Relaxed structures: GeSc2SeTe3

Hydrostatic pressure was applied to GeSc2SeTe3. The atoms and the lattice relaxed at each pressure.

GeSc2SeTe3 (Imm2), at 0.5 GPa, relaxed in r2SCAN (our DFT code):
{"group": "Imm2", "cell": {"a": 5.763, "b": 5.797, "c": 11.61}, "sites": [["Ge", "2a", 0, 0, 0.9937], ["Sc", "2a", 0, 0, 0.4989], ["Sc", "2b", 0, 0.5, 0.7602], ["Se", "2b", 0, 0.5, 0.9909], ["Te", "2a", 0, 0, 0.2541], ["Te", "2a", 0, 0, 0.7465], ["Te", "2b", 0, 0.5, 0.5057]]}

GeSc2SeTe3 (Imm2), at 0.5 GPa, relaxed in PBE (VASP):
{"group": "Imm2", "cell": {"a": 5.786, "b": 5.809, "c": 11.636}, "sites": [["Ge", "2a", 0, 0, 0.9966], ["Sc", "2a", 0, 0, 0.499], ["Sc", "2b", 0, 0.5, 0.7599], ["Se", "2b", 0, 0.5, 0.9911], ["Te", "2a", 0, 0, 0.2533], ["Te", "2a", 0, 0, 0.7457], ["Te", "2b", 0, 0.5, 0.5044]]}

GeSc2SeTe3 (Imm2), at 1 GPa, relaxed in r2SCAN (our DFT code):
{"group": "Imm2", "cell": {"a": 5.749, "b": 5.778, "c": 11.562}, "sites": [["Ge", "2a", 0, 0, 0.997], ["Sc", "2a", 0, 0, 0.4994], ["Sc", "2b", 0, 0.5, 0.7593], ["Se", "2b", 0, 0.5, 0.991], ["Te", "2a", 0, 0, 0.253], ["Te", "2a", 0, 0, 0.7463], ["Te", "2b", 0, 0.5, 0.5038]]}

GeSc2SeTe3 (Imm2), at 1 GPa, relaxed in PBE (VASP):
{"group": "Imm2", "cell": {"a": 5.769, "b": 5.791, "c": 11.593}, "sites": [["Ge", "2a", 0, 0, 0.9976], ["Sc", "2a", 0, 0, 0.4993], ["Sc", "2b", 0, 0.5, 0.7596], ["Se", "2b", 0, 0.5, 0.9916], ["Te", "2a", 0, 0, 0.2529], ["Te", "2a", 0, 0, 0.7458], ["Te", "2b", 0, 0.5, 0.5033]]}

GeSc2SeTe3 (Imm2), at 1.5 GPa, relaxed in r2SCAN (our DFT code):
{"group": "Imm2", "cell": {"a": 5.734, "b": 5.761, "c": 11.524}, "sites": [["Ge", "2a", 0, 0, 0.998], ["Sc", "2a", 0, 0, 0.4997], ["Sc", "2b", 0, 0.5, 0.759], ["Se", "2b", 0, 0.5, 0.9914], ["Te", "2a", 0, 0, 0.2526], ["Te", "2a", 0, 0, 0.7464], ["Te", "2b", 0, 0.5, 0.5029]]}

GeSc2SeTe3 (Imm2), at 1.5 GPa, relaxed in PBE (VASP):
{"group": "Imm2", "cell": {"a": 5.752, "b": 5.773, "c": 11.554}, "sites": [["Ge", "2a", 0, 0, 0.9982], ["Sc", "2a", 0, 0, 0.4995], ["Sc", "2b", 0, 0.5, 0.7593], ["Se", "2b", 0, 0.5, 0.9921], ["Te", "2a", 0, 0, 0.2525], ["Te", "2a", 0, 0, 0.746], ["Te", "2b", 0, 0.5, 0.5023]]}
